Relaxed structures: Ta3NbO10

Hydrostatic pressure was applied to Ta3NbO10. The atoms and the lattice relaxed at each pressure.

Ta3NbO10 (Cm), relaxed in TM (VASP):
{"group": "Cm", "cell": {"a": 7.709, "b": 7.747, "c": 6.82, "beta": 106.54}, "sites": [["Nb", "2a", 0.0724, 0.5, 0.7862], ["O", "2a", 0.0003, 0.5, 0.4987], ["O", "2a", 0.0016, 0, 0.501], ["O", "2a", 0.1573, 0, 0.1296], ["O", "2a", 0.159, 0.5, 0.1336], ["O", "2a", 0.3419, 0.5, 0.8694], ["O", "2a", 0.342, 0, 0.8699], ["O", "4b", 0.0741, 0.2512, 0.8036], ["O", "4b", 0.4253, 0.25, 0.2004], ["Ta", "2a", 0.0728, 0, 0.792], ["Ta", "2a", 0.4265, 0.5, 0.2078], ["Ta", "2a", 0.4274, 0, 0.2038]]}

Ta3NbO10 (Cm), relaxed in vdW-DF (SIESTA):
{"group": "Cm", "cell": {"a": 7.766, "b": 7.812, "c": 6.916, "beta": 106.3}, "sites": [["Nb", "2a", 0.0716, 0.5, 0.7844], ["O", "2a", 0.0015, 0, 0.5013], ["O", "2a", 0.1567, 0, 0.1288], ["O", "2a", 0.1592, 0.5, 0.1349], ["O", "2a", 0.3424, 0, 0.872], ["O", "2a", 0.3431, 0.5, 0.8705], ["O", "2a", 0.498, 0, 0.4979], ["O", "4b", 0.0745, 0.2509, 0.7975], ["O", "4b", 0.4263, 0.25, 0.2049], ["Ta", "2a", 0.0721, 0, 0.7904], ["Ta", "2a", 0.4268, 0.5, 0.2101], ["Ta", "2a", 0.4272, 0, 0.2051]]}

Ta3NbO10 (Cm), at 4 GPa, relaxed in r2SCAN (VASP):
{"group": "Cm", "cell": {"a": 7.64, "b": 7.69, "c": 6.771, "beta": 106.52}, "sites": [["Nb", "2a", 0.0724, 0.5, 0.7866], ["O", "2a", 0.0009, 0.5, 0.4989], ["O", "2a", 0.0027, 0, 0.5009], ["O", "2a", 0.1571, 0, 0.1287], ["O", "2a", 0.1587, 0.5, 0.1326], ["O", "2a", 0.3419, 0.5, 0.8701], ["O", "2a", 0.3423, 0, 0.8706], ["O", "4b", 0.0729, 0.2512, 0.8013], ["O", "4b", 0.4254, 0.25, 0.2024], ["Ta", "2a", 0.0729, 0, 0.7918], ["Ta", "2a", 0.4269, 0.5, 0.208], ["Ta", "2a", 0.4277, 0, 0.2046]]}

Ta3NbO10 (Cm), at 4 GPa, relaxed in PBEsol (GPAW):
{"group": "Cm", "cell": {"a": 7.638, "b": 7.685, "c": 6.746, "beta": 106.64}, "sites": [["Nb", "2a", 0.4267, 0, 0.2139], ["O", "2a", 0.1576, 0.5, 0.1302], ["O", "2a", 0.159, 0, 0.1306], ["O", "2a", 0.3413, 0, 0.8678], ["O", "2a", 0.3429, 0.5, 0.8714], ["O", "2a", 0.495, 0.5, 0.4993], ["O", "2a", 0.4956, 0, 0.5003], ["O", "4b", 0.0759, 0.2501, 0.7968], ["O", "4b", 0.4295, 0.2482, 0.1973], ["Ta", "2a", 0.0718, 0.5, 0.7971], ["Ta", "2a", 0.0731, 0, 0.7937], ["Ta", "2a", 0.4262, 0.5, 0.2074]]}

Ta3NbO10 (Cm), at 4 GPa, relaxed in TM (VASP):
{"group": "Cm", "cell": {"a": 7.667, "b": 7.694, "c": 6.777, "beta": 106.56}, "sites": [["Nb", "2a", 0.0767, 0.5, 0.7866], ["O", "2a", 0.0149, 0, 0.501], ["O", "2a", 0.0154, 0.5, 0.4988], ["O", "2a", 0.1565, 0, 0.1296], ["O", "2a", 0.1582, 0.5, 0.1326], ["O", "2a", 0.3411, 0.5, 0.8696], ["O", "2a", 0.3414, 0, 0.8699], ["O", "4b", 0.0638, 0.2512, 0.803], ["O", "4b", 0.4153, 0.2499, 0.2008], ["Ta", "2a", 0.0766, 0, 0.7921], ["Ta", "2a", 0.4301, 0.5, 0.208], ["Ta", "2a", 0.431, 0, 0.204]]}

Ta3NbO10 (Cm), at 4 GPa, relaxed in vdW-DF (SIESTA):
{"group": "Cm", "cell": {"a": 7.715, "b": 7.772, "c": 6.866, "beta": 106.31}, "sites": [["Nb", "2a", 0.0721, 0.5, 0.7853], ["O", "2a", 0.0024, 0, 0.501], ["O", "2a", 0.1568, 0, 0.1291], ["O", "2a", 0.1589, 0.5, 0.134], ["O", "2a", 0.3422, 0, 0.8712], ["O", "2a", 0.3429, 0.5, 0.8703], ["O", "2a", 0.4993, 0, 0.498], ["O", "4b", 0.0739, 0.2508, 0.7987], ["O", "4b", 0.4254, 0.25, 0.2043], ["Ta", "2a", 0.0725, 0, 0.7904], ["Ta", "2a", 0.427, 0.5, 0.2096], ["Ta", "2a", 0.4273, 0, 0.2052]]}

Ta3NbO10 (Cm), at 8 GPa, relaxed in r2SCAN (VASP) (doubtful: the cell's symmetry or starting geometry may have kept it from a lower structure):
{"group": "Cm", "cell": {"a": 7.528, "b": 7.494, "c": 6.678, "beta": 106.59}, "sites": [["Nb", "2a", 0.0757, 0.5, 0.78], ["O", "2a", 0.0783, 0, 0.5008], ["O", "2a", 0.0811, 0.5, 0.5004], ["O", "2a", 0.1493, 0, 0.1174], ["O", "2a", 0.1506, 0.5, 0.1186], ["O", "2a", 0.3402, 0.5, 0.8824], ["O", "2a", 0.3406, 0, 0.8832], ["O", "4b", 0.0243, 0.2509, 0.7624], ["O", "4b", 0.396, 0.2496, 0.2393], ["Ta", "2a", 0.0754, 0, 0.7837], ["Ta", "2a", 0.4335, 0.5, 0.2159], ["Ta", "2a", 0.4345, 0, 0.2141]]}

Ta3NbO10 (Cm), at 8 GPa, relaxed in PBEsol (GPAW):
{"group": "Cm", "cell": {"a": 7.481, "b": 7.382, "c": 6.605, "beta": 106.33}, "sites": [["Nb", "2a", 0.0764, 0.5, 0.7764], ["O", "2a", 0.0977, 0, 0.4995], ["O", "2a", 0.0994, 0.5, 0.5005], ["O", "2a", 0.1471, 0, 0.1127], ["O", "2a", 0.1482, 0.5, 0.1137], ["O", "2a", 0.3407, 0.5, 0.8858], ["O", "2a", 0.3419, 0, 0.8867], ["O", "4b", 0.0132, 0.2515, 0.747], ["O", "4b", 0.3894, 0.2496, 0.2571], ["Ta", "2a", 0.0756, 0, 0.7796], ["Ta", "2a", 0.4334, 0.5, 0.2191], ["Ta", "2a", 0.4344, 0, 0.2179]]}

Ta3NbO10 (Cm), at 8 GPa, relaxed in TM (VASP):
{"group": "Cm", "cell": {"a": 7.458, "b": 7.314, "c": 6.604, "beta": 106.46}, "sites": [["Nb", "2a", 0.0748, 0.5, 0.7723], ["O", "2a", 0.1153, 0, 0.5003], ["O", "2a", 0.1176, 0.5, 0.5004], ["O", "2a", 0.1452, 0, 0.1099], ["O", "2a", 0.1461, 0.5, 0.1104], ["O", "2a", 0.3405, 0.5, 0.8901], ["O", "2a", 0.3406, 0, 0.8906], ["O", "4b", 0.0004, 0.2509, 0.7315], ["O", "4b", 0.386, 0.2496, 0.2701], ["Ta", "2a", 0.0742, 0, 0.7747], ["Ta", "2a", 0.4359, 0.5, 0.2245], ["Ta", "2a", 0.4367, 0, 0.2236]]}
